Relaxed structures: Fe

In pure Fe, one Fe atom in 27 was replaced by Ag or Sb. All runs used one cell of 27 atoms, in which the atoms and the lattice relaxed.

Ag substituting for Fe in Fe (Fm-3m), 1 in 27, spin-polarized, relaxed in r2SCAN:
{"group": "Fm-3m", "cell": {"a": 11.015}, "sites": [["Ag", "4a", 0, 0, 0], ["Fe", "24e", 0, 0, 0.3334], ["Fe", "32f", 0.1666, 0.1666, 0.3334], ["Fe", "48h", 0, 0.1682, 0.1682]]}

Ag substituting for Fe in Fe (Fm-3m), 1 in 27, spin-polarized, relaxed in PBEsol (doubtful):
{"group": "Fm-3m", "cell": {"a": 10.379}, "sites": [["Ag", "4a", 0, 0, 0], ["Fe", "24e", 0, 0, 0.3306], ["Fe", "32f", 0.167, 0.167, 0.333], ["Fe", "48h", 0, 0.1724, 0.1724]]}

Ag substituting for Fe in Fe (Fm-3m), 1 in 27, spin-polarized, relaxed in HSE06:
{"group": "Fm-3m", "cell": {"a": 11.196}, "sites": [["Ag", "4a", 0, 0, 0], ["Fe", "24e", 0, 0, 0.3325], ["Fe", "32f", 0.1663, 0.1663, 0.3337], ["Fe", "48h", 0, 0.1678, 0.1678]]}

Sb substituting for Fe in Fe (Fm-3m), 1 in 27, spin-polarized, relaxed in r2SCAN:
{"group": "Fm-3m", "cell": {"a": 11.027}, "sites": [["Fe", "24e", 0, 0, 0.3341], ["Fe", "32f", 0.1667, 0.1667, 0.3333], ["Fe", "48h", 0, 0.1691, 0.1691], ["Sb", "4a", 0, 0, 0]]}

Sb substituting for Fe in Fe (Fm-3m), 1 in 27, spin-polarized, relaxed in PBEsol (doubtful):
{"group": "Fm-3m", "cell": {"a": 10.432}, "sites": [["Fe", "24e", 0, 0, 0.331], ["Fe", "32f", 0.1674, 0.1674, 0.3326], ["Fe", "48h", 0, 0.1734, 0.1734], ["Sb", "4a", 0, 0, 0]]}

Sb substituting for Fe in Fe (Fm-3m), 1 in 27, spin-polarized, relaxed in HSE06:
{"group": "Fm-3m", "cell": {"a": 11.212}, "sites": [["Fe", "24e", 0, 0, 0.3345], ["Fe", "32f", 0.167, 0.167, 0.333], ["Fe", "48h", 0, 0.1694, 0.1694], ["Sb", "4a", 0, 0, 0]]}
